Relaxed structures: KAgF6

Films of KAgF6 with (11-20) faces were cut to different thicknesses. Each has the bulk's composition, and bare surfaces. Indices refer to the conventional cell of the ordered crystal (R-3m). The in-plane lattice was held at the bulk's, and all atoms relaxed.

KAgF6 (R-3m), relaxed in HSE06 (VASP):
{"group": "R-3m", "cell": {"a": 7.725, "c": 7.342}, "sites": [["Ag", "3b", 0, 0, 0.5], ["F", "18h", 0.1082, 0.5541, 0.3199], ["K", "3a", 0, 0, 0]]}

KAgF6 (R-3m), relaxed in PBEsol (VASP):
{"group": "R-3m", "cell": {"a": 7.629, "c": 7.178}, "sites": [["Ag", "3b", 0, 0, 0.5], ["F", "18h", 0.1042, 0.5521, 0.3255], ["K", "3a", 0, 0, 0]]}

KAgF6 (R-3m), relaxed in LDA (SIESTA):
{"group": "R-3m", "cell": {"a": 7.277, "c": 6.843}, "sites": [["Ag", "3b", 0, 0, 0.5], ["F", "18h", 0.0935, 0.5468, 0.3361], ["K", "3a", 0, 0, 0]]}

The (11-20) surface of KAgF6 (R-3m), 3.8 Å film, relaxed in HSE06 (VASP):
8
Lattice="5.0921 0.0174 0 -1.5964 6.426 0 0 0 15.6313" pbc="T T F"
F 3.65 0.798 6.512
F -0.154 5.646 6.512
Ag 2.546 0.009 7.816
F 1.556 1.615 7.816
K -0.798 3.213 7.816
F 1.94 4.829 7.816
F 3.65 0.798 9.12
F -0.154 5.646 9.12

The (11-20) surface of KAgF6 (R-3m), 3.8 Å film, relaxed in PBEsol (VASP):
8
Lattice="5.0129 0.0028 0 -1.5896 6.3072 0 0 0 15.6313" pbc="T T F"
F 3.65 0.749 6.502
F -0.227 5.561 6.502
Ag 2.506 0.001 7.816
F 1.593 1.67 7.816
K -0.795 3.154 7.816
F 1.831 4.64 7.816
F 3.65 0.749 9.129
F -0.227 5.561 9.129

The (11-20) surface of KAgF6 (R-3m), 3.8 Å film, relaxed in r2SCAN (VASP):
8
Lattice="4.9619 0.0141 0 -1.5593 6.2579 0 0 0 15.6313" pbc="T T F"
F 3.638 0.738 6.501
F -0.235 5.534 6.501
Ag 2.481 0.007 7.816
F 1.583 1.687 7.816
K -0.78 3.129 7.816
F 1.82 4.585 7.816
F 3.638 0.738 9.13
F -0.235 5.534 9.13

The (11-20) surface of KAgF6 (R-3m), 3.8 Å film, relaxed in LDA (SIESTA):
8
Lattice="4.7806 0.0015 0 -1.5175 6.0133 0 0 0 15.6313" pbc="T T F"
F 3.592 0.684 6.514
F -0.329 5.331 6.514
Ag 2.39 0.001 7.816
F 1.583 1.733 7.816
K -0.759 3.007 7.816
F 1.68 4.282 7.816
F 3.592 0.684 9.117
F -0.329 5.331 9.117

The (11-20) surface of KAgF6 (R-3m), 7.7 Å film, relaxed in HSE06 (VASP):
16
Lattice="5.0921 0.0174 0 -1.5964 6.426 0 0 0 19.4679" pbc="T T F"
F 3.701 0.707 6.416
F -0.205 5.737 6.416
Ag 2.546 0.009 7.713
F 1.669 1.677 7.71
F 1.826 4.767 7.71
K -0.798 3.213 8.013
F 3.71 0.699 9.035
F -0.215 5.745 9.035
F 0.584 2.532 10.433
F 2.912 3.912 10.433
K 0 0 11.455
F 2.624 1.554 11.758
Ag 1.748 3.222 11.755
F 0.871 4.89 11.758
F 0.593 2.524 13.051
F 2.902 3.92 13.051

The (11-20) surface of KAgF6 (R-3m), 7.7 Å film, relaxed in PBEsol (VASP):
16
Lattice="5.0129 0.0028 0 -1.5896 6.3072 0 0 0 19.4679" pbc="T T F"
F 3.685 0.686 6.436
F -0.262 5.624 6.436
Ag 2.506 0.001 7.74
F 1.667 1.705 7.736
F 1.756 4.605 7.736
K -0.795 3.154 7.988
F 3.69 0.679 9.07
F -0.267 5.631 9.07
F 0.528 2.478 10.398
F 2.895 3.832 10.398
K 0 0 11.48
F 2.551 1.451 11.732
Ag 1.712 3.155 11.728
F 0.873 4.859 11.732
F 0.533 2.471 13.031
F 2.89 3.839 13.031

The (11-20) surface of KAgF6 (R-3m), 7.7 Å film, relaxed in r2SCAN (VASP):
16
Lattice="4.9619 0.0141 0 -1.5593 6.2579 0 0 0 19.4679" pbc="T T F"
F 3.663 0.69 6.469
F -0.26 5.582 6.469
Ag 2.481 0.007 7.774
F 1.64 1.712 7.768
F 1.763 4.56 7.768
K -0.78 3.129 7.979
F 3.667 0.682 9.106
F -0.264 5.59 9.106
F 0.516 2.461 10.362
F 2.887 3.811 10.362
K 0 0 11.489
F 2.543 1.431 11.7
Ag 1.701 3.136 11.694
F 0.86 4.841 11.7
F 0.519 2.453 12.999
F 2.883 3.819 12.999

The (11-20) surface of KAgF6 (R-3m), 7.7 Å film, relaxed in LDA (SIESTA):
16
Lattice="4.7806 0.0015 0 -1.5175 6.0133 0 0 0 19.4679" pbc="T T F"
F 3.603 0.659 6.612
F -0.34 5.356 6.612
Ag 2.39 0.001 7.909
F 1.603 1.739 7.897
F 1.66 4.276 7.897
K -0.759 3.007 7.959
F 3.599 0.673 9.223
F -0.336 5.341 9.223
F 0.422 2.335 10.245
F 2.841 3.68 10.245
K 0 0 11.509
F 2.418 1.269 11.57
Ag 1.632 3.007 11.559
F 0.845 4.745 11.57
F 0.419 2.349 12.856
F 2.844 3.666 12.856

The (11-20) surface of KAgF6 (R-3m), 11.5 Å film, relaxed in HSE06 (VASP):
24
Lattice="5.0921 0.0174 0 -1.5964 6.426 0 0 0 23.3044" pbc="T T F"
F 3.701 0.708 6.387
F -0.205 5.736 6.387
Ag 2.546 0.009 7.685
F 1.673 1.678 7.68
F 1.823 4.765 7.68
K -0.798 3.213 7.89
F 3.711 0.698 9.004
F -0.216 5.745 9.004
F 0.564 2.566 10.348
F 2.932 3.878 10.348
K 0 0 11.652
F 2.573 1.532 11.652
Ag 1.748 3.222 11.652
F 0.923 4.911 11.652
F 0.564 2.566 12.956
F 2.932 3.878 12.956
F 3.711 0.698 14.3
F -0.216 5.745 14.3
K -0.798 3.213 15.414
Ag 2.546 0.009 15.619
F 1.673 1.678 15.625
F 1.823 4.765 15.625
F 3.701 0.708 16.918
F -0.205 5.736 16.918

The (11-20) surface of KAgF6 (R-3m), 11.5 Å film, relaxed in PBEsol (VASP):
24
Lattice="5.0129 0.0028 0 -1.5896 6.3072 0 0 0 23.3044" pbc="T T F"
F 3.686 0.686 6.426
F -0.262 5.624 6.426
Ag 2.506 0.001 7.732
F 1.67 1.707 7.725
F 1.753 4.603 7.725
K -0.795 3.154 7.903
F 3.692 0.678 9.059
F -0.269 5.632 9.059
F 0.515 2.494 10.339
F 2.908 3.816 10.339
K 0 0 11.652
F 2.526 1.443 11.652
Ag 1.712 3.155 11.652
F 0.898 4.867 11.652
F 0.515 2.494 12.965
F 2.908 3.816 12.965
F 3.692 0.678 14.246
F -0.269 5.632 14.246
K -0.795 3.154 15.401
Ag 2.506 0.001 15.572
F 1.67 1.707 15.579
F 1.753 4.603 15.579
F 3.686 0.686 16.878
F -0.262 5.624 16.878

The (11-20) surface of KAgF6 (R-3m), 11.5 Å film, relaxed in r2SCAN (VASP):
24
Lattice="4.9619 0.0141 0 -1.5593 6.2579 0 0 0 23.3044" pbc="T T F"
F 3.664 0.688 6.489
F -0.262 5.584 6.489
Ag 2.481 0.007 7.797
F 1.644 1.715 7.787
F 1.759 4.557 7.787
K -0.78 3.129 7.932
F 3.671 0.68 9.125
F -0.268 5.592 9.125
F 0.502 2.48 10.336
F 2.901 3.792 10.336
K 0 0 11.652
F 2.513 1.421 11.652
Ag 1.701 3.136 11.652
F 0.889 4.851 11.652
F 0.502 2.48 12.969
F 2.901 3.792 12.969
F 3.671 0.68 14.179
F -0.268 5.592 14.179
K -0.78 3.129 15.373
Ag 2.481 0.007 15.508
F 1.644 1.715 15.518
F 1.759 4.557 15.518
F 3.664 0.688 16.816
F -0.262 5.584 16.816

The (11-20) surface of KAgF6 (R-3m), 11.5 Å film, relaxed in LDA (SIESTA):
24
Lattice="4.7806 0.0015 0 -1.5175 6.0133 0 0 0 23.3044" pbc="T T F"
F 3.603 0.657 6.714
F -0.34 5.357 6.714
Ag 2.39 0.001 8.012
F 1.606 1.74 8.001
K -0.759 3.007 8.042
F 1.657 4.275 8.001
F 3.603 0.671 9.324
F -0.34 5.344 9.324
F 0.417 2.346 10.343
F 2.846 3.669 10.343
K 0 0 11.652
F 2.408 1.268 11.652
Ag 1.632 3.007 11.652
F 0.855 4.747 11.652
F 0.417 2.346 12.962
F 2.846 3.669 12.962
F 3.603 0.671 13.98
F -0.34 5.344 13.98
Ag 2.39 0.001 15.292
F 1.606 1.74 15.304
K -0.759 3.007 15.262
F 1.657 4.275 15.304
F 3.603 0.657 16.591
F -0.34 5.357 16.591
